Relaxed structures: LaIrGe3

Hydrostatic pressure was applied to LaIrGe3. The atoms and the lattice relaxed at each pressure.

LaIrGe3 (I4mm), at 2 GPa, relaxed in PBE (our DFT code):
{"group": "I4mm", "cell": {"a": 4.446, "c": 10.109}, "sites": [["Ge", "2a", 0, 0, 0.0004], ["Ge", "4b", 0, 0.5, 0.157], ["Ir", "2a", 0, 0, 0.7621], ["La", "2a", 0, 0, 0.4204]]}

LaIrGe3 (I4mm), at 2 GPa, relaxed in LDA (GPAW):
{"group": "I4mm", "cell": {"a": 4.36, "c": 9.911}, "sites": [["Ge", "2a", 0, 0, 0.0011], ["Ge", "4b", 0, 0.5, 0.1567], ["Ir", "2a", 0, 0, 0.7623], ["La", "2a", 0, 0, 0.4201]]}

LaIrGe3 (I4mm), at 2 GPa, relaxed in r2SCAN (our DFT code):
{"group": "I4mm", "cell": {"a": 4.426, "c": 10.033}, "sites": [["Ge", "2a", 0, 0, 0.0005], ["Ge", "4b", 0, 0.5, 0.1572], ["Ir", "2a", 0, 0, 0.7616], ["La", "2a", 0, 0, 0.4204]]}

LaIrGe3 (I4mm), at 4 GPa, relaxed in PBE (our DFT code):
{"group": "I4mm", "cell": {"a": 4.421, "c": 10.052}, "sites": [["Ge", "2a", 0, 0, 0.0013], ["Ge", "4b", 0, 0.5, 0.1567], ["Ir", "2a", 0, 0, 0.7627], ["La", "2a", 0, 0, 0.4197]]}

LaIrGe3 (I4mm), at 4 GPa, relaxed in LDA (GPAW):
{"group": "I4mm", "cell": {"a": 4.339, "c": 9.863}, "sites": [["Ge", "2a", 0, 0, 0.0018], ["Ge", "4b", 0, 0.5, 0.1564], ["Ir", "2a", 0, 0, 0.7628], ["La", "2a", 0, 0, 0.4195]]}

LaIrGe3 (I4mm), at 4 GPa, relaxed in r2SCAN (our DFT code):
{"group": "I4mm", "cell": {"a": 4.402, "c": 9.981}, "sites": [["Ge", "2a", 0, 0, 0.0013], ["Ge", "4b", 0, 0.5, 0.1569], ["Ir", "2a", 0, 0, 0.7621], ["La", "2a", 0, 0, 0.4197]]}

LaIrGe3 (I4mm), at 6 GPa, relaxed in PBE (our DFT code):
{"group": "I4mm", "cell": {"a": 4.397, "c": 10.001}, "sites": [["Ge", "2a", 0, 0, 0.0021], ["Ge", "4b", 0, 0.5, 0.1563], ["Ir", "2a", 0, 0, 0.7632], ["La", "2a", 0, 0, 0.4191]]}

LaIrGe3 (I4mm), at 6 GPa, relaxed in LDA (GPAW):
{"group": "I4mm", "cell": {"a": 4.319, "c": 9.819}, "sites": [["Ge", "2a", 0, 0, 0.0025], ["Ge", "4b", 0, 0.5, 0.1561], ["Ir", "2a", 0, 0, 0.7632], ["La", "2a", 0, 0, 0.419]]}

LaIrGe3 (I4mm), at 6 GPa, relaxed in r2SCAN (our DFT code):
{"group": "I4mm", "cell": {"a": 4.38, "c": 9.934}, "sites": [["Ge", "2a", 0, 0, 0.0021], ["Ge", "4b", 0, 0.5, 0.1566], ["Ir", "2a", 0, 0, 0.7626], ["La", "2a", 0, 0, 0.4191]]}
